Computed properties of Mg2Rh3Si (Cmmm)

The starting structure is a calculated one from the Alexandria database (agm005707870).

How was it computed?
The geometry is from r2SCAN (our DFT code, 500 eV cutoff) under symmetry constraints. Single-point runs followed with the hybrid HSE06 (our DFT code). Values from PBEsol (our DFT code) follow a separate relaxation.

Computing times, on virtual CPUs of a shared AMD EPYC server
Method | k-points | One run
r2SCAN (our DFT code) | 8×8×5 | 98 s on 1 CPU
r2SCAN (VASP) | 8×8×5 | not given
PBEsol (our DFT code) | 8×8×5 | 62 s on 1 CPU
r2SCAN+SOC (our DFT code) | 8×8×5 | 1.8 min on 2 CPUs
HLE17 (VASP) | 8×8×5 | not given
HSE06 (our DFT code) | 8×8×5 | 52 s on 12 CPUs
One run is the wall time to compute the 12-atom cell from scratch, at fixed geometry with those k-points, plus any analysis of its bands, orbitals and charges, which differs between methods.

HSE06 tends to make a metal's bands too wide and its moments too large, so a GGA is often nearer to measurement. The density of states is a broadened average over interpolated bands, and can be 20% or more from the value at the Fermi level itself.

Where are the atoms?
The crystal is orthorhombic (Cmmm). Its primitive cell in fractional coordinates:
a, b, c = 6.708, 6.708, 6.126 Å; α, β, γ = 90°, 90°, 143.16°
Mg 0 0 0
Mg 0 0 0.5
Mg 0.6664 0.3336 0
Mg 0.3336 0.6664 0
Si 0.6592 0.3408 0.5
Si 0.3408 0.6592 0.5
Rh 0.5 0.5 0.2642
Rh 0.5 0.5 0.7358
Rh 0.8267 0.1733 0.274
Rh 0.1733 0.8267 0.726
Rh 0.1733 0.8267 0.274
Rh 0.8267 0.1733 0.726

What does the calculation predict?
Formation energy (eV/atom): r2SCAN gives −0.768, PBEsol gives −0.730
Volume per atom (Å³): r2SCAN gives 13.77, PBEsol gives 13.68
Bulk modulus (GPa): PBEsol gives 161
Density of states within 0.4 eV of E_F (states/eV per atom): r2SCAN gives 0.22, HSE06 gives 0.18, PBEsol gives 0.24
Shear modulus (GPa): PBEsol gives 88
Debye temperature from elasticity (K): PBEsol gives 466

It has no band gap in r2SCAN, and the states at the Fermi level are mainly Rh d. It has none in HSE06 either.

What is known of its stability?
At 0 K, PBEsol finds no imaginary vibration at the zone centre.